Relaxed structures from a DFT study of Be on Al's site in AlP (F-43m)

They can include metastable forms and reference structures, such as a clean host or a free molecule. Learned potentials proposed many of the starting structures, and made any amorphous part.

A periodic cell (Al26BeP27, charge -1), relaxed in r2SCAN:
54
Lattice="-8.2175 0 8.2175 0 8.2175 8.2175 -8.2175 8.2175 0" pbc="T T T"
Al -5.481 2.746 2.737
P -4.109 4.119 4.109
P -6.852 6.854 4.101
P -9.591 9.592 4.105
Al -2.736 2.745 5.48
Al -5.481 5.488 5.479
Al -8.219 8.219 5.471
P -6.846 4.11 6.846
P -9.588 6.849 6.846
P -12.328 9.593 6.844
P -6.847 9.591 6.847
P -9.586 12.338 6.85
P -4.103 6.852 6.851
Al -8.217 5.472 8.217
Al -10.962 8.219 8.216
Al -5.471 8.218 8.22
Al -13.729 10.922 8.237
Al -8.217 10.964 8.217
Al -10.927 13.726 8.244
Be -8.213 16.415 8.221
P -15.147 9.515 9.505
P -9.52 15.142 9.518
P -9.588 4.111 9.59
P -6.846 6.849 9.589
P -12.332 6.854 9.583
P -9.587 9.591 9.588
P -4.107 9.592 9.592
P -12.329 12.324 9.579
P -6.851 12.338 9.586
Al -13.731 8.243 10.921
Al -16.415 10.922 10.923
Al -8.245 13.726 10.927
Al -10.928 16.413 10.928
Al -10.955 5.488 10.955
Al -8.215 8.219 10.965
Al -10.963 10.959 10.965
Al -13.69 13.687 10.962
P -9.583 6.852 12.333
P -12.325 9.576 12.328
P -6.843 9.593 12.329
P -15.073 12.325 12.324
P -9.577 12.323 12.331
P -12.326 15.072 12.327
Al -10.919 8.241 13.733
Al -8.236 10.92 13.733
Al -13.688 10.959 13.69
Al -16.408 13.726 13.727
Al -10.96 13.685 13.692
Al -13.724 16.414 13.726
P -12.322 12.323 15.075
P -15.132 15.141 15.133
P -9.504 9.511 15.151
Al -10.921 10.921 16.418
Al -13.725 13.725 16.41

A periodic cell (Al26BeP27, charge +1), relaxed in r2SCAN with forces of up to 0.18 eV/Å left:
54
Lattice="-8.2175 0 8.2175 0 8.2175 8.2175 -8.2175 8.2175 0" pbc="T T T"
Al -5.517 8.06 2.597
Al -5.465 2.757 2.753
Al -0.226 3.12 3.118
P -4.066 4.119 4.11
P -6.885 6.806 4.057
P -9.53 9.569 4.099
Al -5.513 5.446 5.447
Al -2.872 8.24 5.441
Al -8.156 8.199 5.484
Al -13.585 8.298 5.458
Al -10.863 11.029 5.474
Al -5.491 10.955 5.505
Al -0.019 5.747 5.737
P -6.891 4.06 6.801
P -9.539 6.827 6.823
P -4.186 6.828 6.827
P -12.161 9.609 6.8
P -6.856 9.603 6.868
P -9.567 12.408 6.916
Al -5.526 2.592 8.052
Al -2.88 5.438 8.245
Al -8.165 5.478 8.203
Al -10.857 8.206 8.208
Al -5.492 8.216 8.224
Be -0.49 8.221 8.236
Al -2.74 10.91 8.217
Al -8.2 10.986 8.245
Al -13.58 5.455 8.299
P -15.007 8.834 8.836
P -9.681 15.049 9.534
P -9.538 4.097 9.567
P -12.162 6.803 9.604
P -6.861 6.864 9.601
P -9.568 9.611 9.601
P -4.129 9.597 9.594
P -12.499 12.216 9.569
P -6.827 12.356 9.603
Al -2.749 8.22 10.922
Al -11.032 10.928 10.925
Al -8.295 13.688 10.913
Al -10.867 5.473 11.016
Al -5.497 5.501 10.963
Al -8.203 8.247 10.979
P -12.488 9.571 12.218
P -6.825 9.604 12.343
P -9.642 12.285 12.288
P -12.305 15.064 12.32
P -9.571 6.916 12.392
P -15.055 12.536 12.542
Al -8.29 10.904 13.685
Al -10.935 13.683 13.683
P -9.661 9.516 15.047
P -12.3 12.323 15.065
P -14.831 15.387 15.39

A periodic cell (Al63BeP64, charge -1), relaxed in r2SCAN:
128
Lattice="-10.9567 0 10.9567 0 10.9567 10.9567 -10.9567 10.9567 0" pbc="T T T"
P -4.109 4.11 4.108
P -6.849 6.851 4.107
P -9.589 9.589 4.1
P -12.328 12.326 4.101
Al -5.479 5.48 5.478
Al -8.225 8.224 5.472
Al -10.958 10.956 5.465
Al -13.691 13.69 5.472
P -6.849 4.11 6.848
P -9.589 6.847 6.846
P -4.109 6.85 6.848
P -12.328 9.586 6.844
P -6.847 9.588 6.846
P -15.068 12.325 6.845
P -9.588 12.326 6.844
P -12.326 15.068 6.846
Al -8.224 5.473 8.224
Al -10.96 8.214 8.216
Al -5.472 8.224 8.225
Al -13.698 10.953 8.215
Al -8.216 10.958 8.215
Al -16.441 13.69 8.222
Al -10.955 13.697 8.215
Al -13.691 16.441 8.223
P -9.587 4.101 9.587
P -12.327 6.843 9.587
P -6.847 6.847 9.589
P -15.069 9.586 9.586
P -9.587 9.586 9.586
P -4.101 9.588 9.589
P -17.811 12.326 9.586
P -12.327 12.327 9.586
P -6.845 12.325 9.588
P -15.068 15.068 9.588
P -9.588 15.067 9.587
P -12.326 17.812 9.588
Al -10.957 5.464 10.957
Al -13.697 8.214 10.954
Al -8.216 8.214 10.96
Al -16.448 10.955 10.956
Al -10.957 10.956 10.957
Al -5.466 10.955 10.958
Al -19.216 13.652 10.978
Al -13.698 13.697 10.958
Al -8.216 13.697 10.955
Al -16.436 16.434 10.966
Al -10.957 16.446 10.956
Al -13.655 19.214 10.98
Be -10.955 21.906 10.958
P -20.623 12.25 12.247
P -12.326 4.101 12.326
P -15.067 6.847 12.324
P -9.587 6.843 12.327
P -17.814 9.588 12.324
P -12.327 9.586 12.327
P -6.845 9.586 12.328
P -15.069 12.326 12.326
P -9.587 12.327 12.327
P -4.103 12.326 12.327
P -17.817 15.053 12.319
P -12.327 15.068 12.326
P -6.847 15.067 12.325
P -15.054 17.815 12.321
P -9.589 17.812 12.325
P -12.252 20.621 12.251
Al -13.69 5.473 13.69
Al -16.442 8.224 13.689
Al -10.954 8.214 13.698
Al -19.218 10.979 13.652
Al -13.698 10.958 13.698
Al -8.216 10.953 13.698
Al -21.892 13.652 13.654
Al -16.444 13.694 13.697
Al -10.959 13.697 13.699
Al -5.473 13.69 13.691
Al -19.173 16.424 13.697
Al -13.698 16.44 13.698
Al -8.224 16.441 13.69
Al -16.428 19.17 13.698
Al -10.981 19.215 13.654
Al -13.656 21.89 13.655
P -12.324 6.847 15.067
P -15.067 9.588 15.067
P -9.586 9.586 15.069
P -17.817 12.318 15.053
P -12.326 12.326 15.069
P -6.846 12.324 15.068
P -20.551 15.053 15.053
P -15.065 15.061 15.066
P -9.589 15.068 15.067
P -17.804 17.801 15.066
P -12.321 17.815 15.054
P -15.055 20.548 15.054
Al -13.689 8.224 16.441
Al -16.435 10.965 16.435
Al -10.956 10.955 16.449
Al -19.174 13.694 16.426
Al -13.696 13.694 16.445
Al -8.223 13.69 16.441
Al -21.904 16.434 16.435
Al -16.435 16.429 16.436
Al -10.966 16.434 16.436
Al -19.172 19.17 16.442
Al -13.698 19.17 16.428
Al -16.436 21.902 16.435
P -12.325 9.587 17.813
P -15.053 12.317 17.818
P -9.587 12.326 17.812
P -17.805 15.062 17.805
P -12.319 15.052 17.817
P -20.549 17.815 17.816
P -15.065 17.801 17.805
P -17.816 20.548 17.816
Al -13.652 10.978 19.219
Al -16.426 13.694 19.174
Al -10.978 13.651 19.217
Al -19.173 16.44 19.173
Al -13.697 16.423 19.174
Al -21.89 19.214 19.216
Al -16.442 19.17 19.172
Al -19.215 21.891 19.215
P -17.816 17.815 20.549
P -12.248 12.249 20.624
P -15.054 15.052 20.552
P -20.619 20.62 20.619
Al -13.654 13.652 21.893
Al -16.435 16.434 21.904
Al -19.216 19.214 21.89

A periodic cell (Al63BeP64, charge +1), relaxed in r2SCAN:
128
Lattice="-10.9567 0 10.9567 0 10.9567 10.9567 -10.9567 10.9567 0" pbc="T T T"
Al -5.468 5.483 0.015
Al -8.224 10.801 2.602
Al -5.486 2.762 2.758
Al -8.213 5.496 2.756
Al -0.287 3.048 3.044
P -4.085 4.123 4.119
P -6.824 6.853 4.121
P -9.605 9.574 4.075
P -12.332 12.288 4.114
Al -5.546 10.96 5.436
Al -5.47 0.018 5.481
Al -8.212 2.759 5.493
Al -5.456 5.496 5.494
Al -8.229 8.211 5.465
Al -10.919 10.944 5.49
Al -13.676 13.727 5.5
Al -8.227 13.669 5.484
P -6.825 4.125 6.849
P -9.594 6.839 6.835
P -12.311 9.581 6.833
P -6.878 9.589 6.838
P -15.016 12.328 6.833
P -4.096 6.874 6.87
P -9.596 12.335 6.864
P -12.312 15.108 6.878
Al -5.375 2.805 8.177
Al -8.229 5.466 8.209
Al -16.406 8.221 8.219
Al -10.946 8.212 8.211
Al -5.512 8.219 8.219
Al -19.073 11.039 8.215
Al -13.653 10.959 8.214
Al -8.224 10.958 8.229
Al -2.823 10.997 8.224
Al -10.949 13.72 8.239
Al -5.508 13.711 8.216
Al -8.22 16.46 8.245
Al -2.708 5.544 8.252
Al -0.026 8.407 8.4
P -17.632 12.355 9.521
P -9.606 4.078 9.571
P -12.311 6.835 9.578
P -6.88 6.84 9.587
P -15.014 9.577 9.574
P -9.598 9.592 9.59
P -4.16 9.592 9.59
P -12.312 12.341 9.595
P -6.867 12.343 9.593
P -15.025 15.114 9.609
P -9.586 15.091 9.608
P -12.315 17.878 9.657
Al -8.227 2.601 10.796
Al -10.922 5.489 10.943
Al -16.351 10.951 10.95
Al -2.784 13.665 10.936
Al -5.549 5.435 10.959
Al -19.072 8.216 11.037
Al -13.654 8.216 10.957
Al -8.226 8.228 10.958
Al -2.825 8.224 10.997
Al -10.946 10.971 10.969
Al -5.512 10.964 10.964
Be -0.473 11.034 11.038
Al -13.673 13.715 10.969
Al -8.219 13.712 10.975
Al -10.943 16.463 10.986
P -20.443 11.595 11.595
P -12.337 4.117 12.284
P -15.018 6.837 12.324
P -9.598 6.864 12.333
P -12.313 9.598 12.337
P -6.868 9.593 12.342
P -15.04 12.341 12.337
P -9.587 12.345 12.342
P -4.146 12.341 12.338
P -17.918 14.968 12.294
P -12.319 15.089 12.341
P -6.848 15.087 12.341
P -15.141 17.767 12.34
P -9.572 17.839 12.342
P -12.384 20.565 12.295
P -17.634 9.525 12.351
Al -13.678 5.503 13.722
Al -8.23 5.483 13.671
Al -10.95 8.241 13.716
Al -5.51 8.215 13.711
Al -2.789 10.941 13.67
Al -13.673 10.972 13.712
Al -8.219 10.976 13.71
Al -16.477 13.674 13.672
Al -10.954 13.713 13.711
Al -13.731 16.427 13.697
Al -11.007 19.193 13.666
Al -16.334 8.179 13.756
P -17.913 12.297 14.967
P -15.113 15.051 15.049
P -12.347 17.8 15.048
P -12.313 6.88 15.103
P -15.028 9.612 15.107
P -9.587 9.61 15.086
P -12.319 12.345 15.085
P -6.848 12.345 15.082
P -20.54 15.147 15.148
P -9.582 15.08 15.076
P -17.839 17.8 15.079
P -15.082 20.541 15.075
Al -13.731 13.697 16.427
Al -16.449 16.434 16.433
Al -10.978 16.431 16.43
Al -13.696 19.17 16.428
Al -8.222 8.247 16.459
Al -13.668 8.253 16.494
Al -10.943 10.988 16.459
Al -10.955 5.601 16.555
P -15.138 12.34 17.768
P -9.571 12.345 17.833
P -17.837 15.08 17.798
P -12.347 15.05 17.797
P -15.065 17.799 17.797
P -17.784 20.552 17.818
P -12.318 9.659 17.869
P -20.547 17.957 17.956
Al -11.004 13.666 19.19
Al -13.697 16.428 19.168
P -15.079 15.075 20.54
P -17.784 17.821 20.55
P -12.374 12.29 20.561
P -20.339 20.868 20.866

A periodic cell (Al26BeP27, charge +1), relaxed in HSE06:
54
Lattice="-8.2175 0 8.2175 0 8.2175 8.2175 -8.2175 8.2175 0" pbc="T T T"
Al -5.517 8.049 2.589
Al -5.477 2.755 2.753
Al -0.232 3.131 3.127
P -4.073 4.114 4.11
P -6.885 6.812 4.061
P -9.537 9.561 4.09
Al -5.511 5.45 5.45
Al -2.877 8.245 5.439
Al -8.158 8.203 5.488
Al -13.584 8.3 5.462
Al -10.85 11.037 5.471
Al -5.483 10.952 5.498
Al -0.02 5.755 5.744
P -6.889 4.064 6.804
P -9.543 6.821 6.822
P -4.181 6.83 6.828
P -12.15 9.614 6.79
P -6.849 9.606 6.867
P -9.563 12.415 6.926
Al -5.526 2.582 8.04
Al -8.164 5.478 8.207
Al -10.858 8.207 8.208
Al -5.487 8.218 8.224
Be -0.494 8.23 8.247
Al -2.743 10.904 8.2
Al -8.199 10.981 8.247
Al -2.884 5.438 8.251
Al -13.584 5.459 8.3
P -15.006 8.827 8.832
P -9.679 15.046 9.532
P -9.548 4.091 9.56
P -12.155 6.796 9.606
P -6.856 6.864 9.602
P -9.573 9.612 9.606
P -4.128 9.604 9.595
P -12.504 12.204 9.56
P -6.831 12.36 9.602
Al -2.76 8.208 10.919
Al -11.036 10.931 10.928
Al -8.29 13.695 10.913
Al -10.861 5.47 11.026
Al -5.495 5.493 10.958
Al -8.199 8.25 10.978
P -12.492 9.563 12.205
P -9.632 12.285 12.283
P -12.314 15.058 12.325
P -9.568 6.925 12.396
P -6.83 9.605 12.354
P -15.053 12.546 12.554
Al -8.29 10.908 13.692
Al -10.936 13.676 13.678
P -9.654 9.508 15.04
P -12.307 12.328 15.065
P -14.822 15.392 15.392

A periodic cell (Al26BeP27, charge -1), relaxed in HSE06:
54
Lattice="-8.2175 0 8.2175 0 8.2175 8.2175 -8.2175 8.2175 0" pbc="T T T"
Al -5.481 2.746 2.737
P -4.109 4.119 4.109
P -6.852 6.854 4.101
P -9.591 9.592 4.105
Al -2.736 2.745 5.48
Al -5.481 5.488 5.479
Al -8.219 8.219 5.471
P -6.846 4.11 6.846
P -9.588 6.849 6.846
P -12.328 9.593 6.844
P -6.847 9.591 6.847
P -9.586 12.338 6.85
P -4.103 6.852 6.851
Al -8.217 5.472 8.217
Al -10.962 8.219 8.216
Al -5.471 8.218 8.22
Al -13.729 10.922 8.237
Al -8.217 10.964 8.217
Al -10.927 13.726 8.244
Be -8.213 16.415 8.221
P -15.147 9.515 9.505
P -9.52 15.142 9.518
P -9.588 4.111 9.59
P -6.846 6.849 9.589
P -12.332 6.854 9.583
P -9.587 9.591 9.588
P -4.107 9.592 9.592
P -12.329 12.324 9.579
P -6.851 12.338 9.586
Al -13.731 8.243 10.921
Al -16.415 10.922 10.923
Al -8.245 13.726 10.927
Al -10.928 16.413 10.928
Al -10.955 5.488 10.955
Al -8.215 8.219 10.965
Al -10.963 10.959 10.965
Al -13.69 13.687 10.962
P -9.583 6.852 12.333
P -12.325 9.576 12.328
P -6.843 9.593 12.329
P -15.073 12.325 12.324
P -9.577 12.323 12.331
P -12.326 15.072 12.327
Al -10.919 8.241 13.733
Al -8.236 10.92 13.733
Al -13.688 10.959 13.69
Al -16.408 13.726 13.727
Al -10.96 13.685 13.692
Al -13.724 16.414 13.726
P -12.322 12.323 15.075
P -15.132 15.141 15.133
P -9.504 9.511 15.151
Al -10.921 10.921 16.418
Al -13.725 13.725 16.41

A periodic cell (Al26BeP27, net moment 1 μB), relaxed in HSE06:
54
Lattice="-8.2175 0 8.2175 0 8.2175 8.2175 -8.2175 8.2175 0" pbc="T T T"
Al -5.482 2.753 2.733
P -4.112 4.112 4.107
P -6.854 6.854 4.1
P -9.587 9.59 4.101
Al -2.74 2.75 5.477
Al -5.482 5.495 5.474
Al -8.217 8.225 5.473
P -6.85 4.111 6.843
P -9.592 6.851 6.843
P -4.109 6.852 6.845
P -12.333 9.59 6.848
P -6.846 9.594 6.841
P -9.589 12.332 6.847
Be -8.21 0.01 8.22
Al -5.517 2.721 8.234
Al -8.219 5.484 8.214
Al -2.713 5.517 8.232
Al -10.96 8.226 8.217
Al -5.479 8.223 8.213
Al -8.22 10.964 8.214
P -15.154 9.504 9.497
P -9.514 15.138 9.507
P -9.59 4.114 9.586
P -12.335 6.855 9.58
P -6.85 6.85 9.588
P -9.592 9.596 9.589
P -4.108 9.589 9.581
P -12.331 12.328 9.576
P -6.856 12.333 9.583
Al -8.199 2.72 10.917
Al -13.73 8.249 10.922
Al -2.709 8.216 10.92
Al -8.242 13.732 10.928
Al -10.963 5.494 10.952
Al -5.475 5.482 10.957
Al -8.223 8.225 10.958
Al -10.969 10.967 10.963
P -9.589 6.849 12.325
P -12.327 9.578 12.327
P -6.853 9.594 12.325
P -15.076 12.33 12.32
P -9.583 12.324 12.328
P -12.33 15.079 12.324
Al -10.923 8.246 13.728
Al -5.516 8.218 13.726
Al -8.242 10.935 13.731
Al -13.691 10.969 13.684
Al -16.42 13.734 13.722
Al -10.962 13.699 13.688
P -12.324 12.326 15.068
P -15.142 15.137 15.141
P -9.503 9.502 15.153
Al -10.922 10.938 16.414
Al -13.725 13.729 16.414

A periodic cell (Al26BeP27, charge +1), relaxed in DD-RSH-CAM:
54
Lattice="-8.2175 0 8.2175 0 8.2175 8.2175 -8.2175 8.2175 0" pbc="T T T"
Al -5.518 8.05 2.59
Al -5.477 2.754 2.753
Al -0.23 3.13 3.126
P -4.073 4.114 4.11
P -6.886 6.812 4.062
P -9.537 9.56 4.09
Al -5.511 5.45 5.45
Al -2.877 8.245 5.438
Al -8.158 8.203 5.488
Al -13.583 8.3 5.462
Al -10.85 11.038 5.471
Al -5.484 10.951 5.498
Al -0.02 5.756 5.745
P -6.889 4.064 6.804
P -9.543 6.821 6.822
P -4.181 6.83 6.828
P -12.15 9.615 6.791
P -6.849 9.606 6.867
P -9.563 12.416 6.926
Al -5.527 2.582 8.04
Al -8.164 5.478 8.207
Al -10.858 8.207 8.208
Al -5.486 8.218 8.224
Be -0.495 8.229 8.247
Al -2.743 10.904 8.2
Al -8.199 10.981 8.247
Al -2.885 5.437 8.251
Al -13.583 5.458 8.3
P -15.007 8.827 8.833
P -9.68 15.045 9.533
P -9.548 4.091 9.559
P -12.155 6.796 9.606
P -6.855 6.865 9.602
P -9.572 9.613 9.606
P -4.128 9.604 9.595
P -12.505 12.203 9.56
P -6.831 12.36 9.602
Al -2.76 8.208 10.919
Al -11.036 10.931 10.928
Al -8.29 13.695 10.914
Al -10.861 5.47 11.026
Al -5.495 5.492 10.958
Al -8.199 8.249 10.978
P -12.492 9.563 12.205
P -9.632 12.285 12.283
P -12.315 15.057 12.325
P -9.569 6.926 12.396
P -6.829 9.605 12.354
P -15.052 12.546 12.555
Al -8.29 10.908 13.691
Al -10.936 13.676 13.678
P -9.654 9.508 15.039
P -12.307 12.328 15.064
P -14.819 15.392 15.392

A periodic cell (Al26BeP27, charge -1), relaxed in DD-RSH-CAM:
54
Lattice="-8.2175 0 8.2175 0 8.2175 8.2175 -8.2175 8.2175 0" pbc="T T T"
Al -5.481 2.746 2.737
P -4.109 4.119 4.109
P -6.852 6.854 4.101
P -9.591 9.592 4.105
Al -2.736 2.745 5.48
Al -5.481 5.488 5.479
Al -8.219 8.219 5.471
P -6.846 4.11 6.846
P -9.588 6.849 6.846
P -12.328 9.593 6.844
P -6.847 9.591 6.847
P -9.586 12.338 6.85
P -4.103 6.852 6.851
Al -8.217 5.472 8.217
Al -10.962 8.219 8.216
Al -5.471 8.218 8.22
Al -13.729 10.922 8.237
Al -8.217 10.964 8.217
Al -10.927 13.726 8.244
Be -8.213 16.415 8.221
P -15.147 9.515 9.505
P -9.52 15.142 9.518
P -9.588 4.111 9.59
P -6.846 6.849 9.589
P -12.332 6.854 9.583
P -9.587 9.591 9.588
P -4.107 9.592 9.592
P -12.329 12.324 9.579
P -6.851 12.338 9.586
Al -13.731 8.243 10.921
Al -16.415 10.922 10.923
Al -8.245 13.726 10.927
Al -10.928 16.413 10.928
Al -10.955 5.488 10.955
Al -8.215 8.219 10.965
Al -10.963 10.959 10.965
Al -13.69 13.687 10.962
P -9.583 6.852 12.333
P -12.325 9.576 12.328
P -6.843 9.593 12.329
P -15.073 12.325 12.324
P -9.577 12.323 12.331
P -12.326 15.072 12.327
Al -10.919 8.241 13.733
Al -8.236 10.92 13.733
Al -13.688 10.959 13.69
Al -16.408 13.726 13.727
Al -10.96 13.685 13.692
Al -13.724 16.414 13.726
P -12.322 12.323 15.075
P -15.132 15.141 15.133
P -9.504 9.511 15.151
Al -10.921 10.921 16.418
Al -13.725 13.725 16.41

A periodic cell (Al26BeP27, net moment 1 μB), relaxed in DD-RSH-CAM:
54
Lattice="-8.2175 0 8.2175 0 8.2175 8.2175 -8.2175 8.2175 0" pbc="T T T"
Al -5.482 2.753 2.733
P -4.112 4.113 4.107
P -6.854 6.854 4.1
P -9.587 9.59 4.101
Al -2.74 2.75 5.477
Al -5.482 5.495 5.474
Al -8.217 8.225 5.473
P -6.85 4.111 6.842
P -9.592 6.851 6.842
P -4.109 6.852 6.845
P -12.333 9.59 6.848
P -6.846 9.595 6.841
P -9.589 12.332 6.847
Be -8.21 0.009 8.22
Al -5.517 2.721 8.234
Al -8.219 5.484 8.214
Al -2.714 5.517 8.232
Al -10.96 8.226 8.217
Al -5.479 8.223 8.213
Al -8.22 10.964 8.214
P -15.154 9.504 9.497
P -9.515 15.138 9.508
P -9.59 4.114 9.586
P -12.335 6.855 9.58
P -6.85 6.85 9.588
P -9.592 9.596 9.589
P -4.109 9.589 9.581
P -12.331 12.328 9.576
P -6.856 12.333 9.583
Al -8.199 2.721 10.918
Al -13.73 8.249 10.922
Al -2.709 8.217 10.921
Al -8.242 13.732 10.929
Al -10.963 5.494 10.952
Al -5.475 5.482 10.957
Al -8.223 8.225 10.958
Al -10.969 10.967 10.963
P -9.589 6.849 12.325
P -12.327 9.578 12.327
P -6.853 9.594 12.325
P -15.076 12.33 12.319
P -9.583 12.324 12.328
P -12.33 15.079 12.324
Al -10.923 8.246 13.728
Al -5.515 8.219 13.725
Al -8.242 10.935 13.731
Al -13.691 10.969 13.684
Al -16.42 13.733 13.722
Al -10.962 13.699 13.688
P -12.324 12.326 15.067
P -15.141 15.136 15.14
P -9.503 9.502 15.154
Al -10.922 10.938 16.414
Al -13.725 13.728 16.414
